Relaxed structures: Np2Pt2In

In Np2Pt2In, one Np atom in 12 was replaced by Zr, La or Hf. All runs used one cell of 30 atoms, in which the atoms and the lattice relaxed.

Np2Pt2In (P4/mbm), spin-polarized, not the ground state, relaxed in PBEsol:
{"group": "P4/mbm", "cell": {"a": 7.63, "c": 3.653}, "sites": [["In", "2a", 0, 0, 0], ["Np", "4h", 0.1682, 0.6682, 0.5], ["Pt", "4g", 0.1336, 0.3664, 0]]}

Np2Pt2In (P4/mbm), spin-polarized, not the ground state, relaxed in r2SCAN:
{"group": "P4/mbm", "cell": {"a": 7.775, "c": 3.768}, "sites": [["In", "2a", 0, 0, 0], ["Np", "4h", 0.1716, 0.6716, 0.5], ["Pt", "4g", 0.1303, 0.3697, 0]]}

Hf substituting for Np in Np2Pt2In (P4/mbm), 1 in 12, spin-polarized, not the ground state, relaxed in PBEsol:
{"group": "Amm2", "cell": {"a": 10.855, "b": 10.795, "c": 10.778}, "sites": [["Hf", "2a", 0, 0, 0.6693], ["In", "4e", 0.5, 0.2497, 0.7499], ["In", "8f", 0.1636, 0.2489, 0.7501], ["Np", "2a", 0, 0, 0.3263], ["Np", "4c", 0.33, 0, 0.6674], ["Np", "4c", 0.3314, 0, 0.3349], ["Np", "4d", 0, 0.1637, 0.9988], ["Np", "8f", 0.3326, 0.171, 0.9998], ["Pt", "2b", 0.5, 0, 0.1355], ["Pt", "2b", 0.5, 0, 0.8672], ["Pt", "4c", 0.1645, 0, 0.8628], ["Pt", "4c", 0.1719, 0, 0.1312], ["Pt", "4e", 0.5, 0.133, 0.5009], ["Pt", "8f", 0.1559, 0.1317, 0.5025]]}
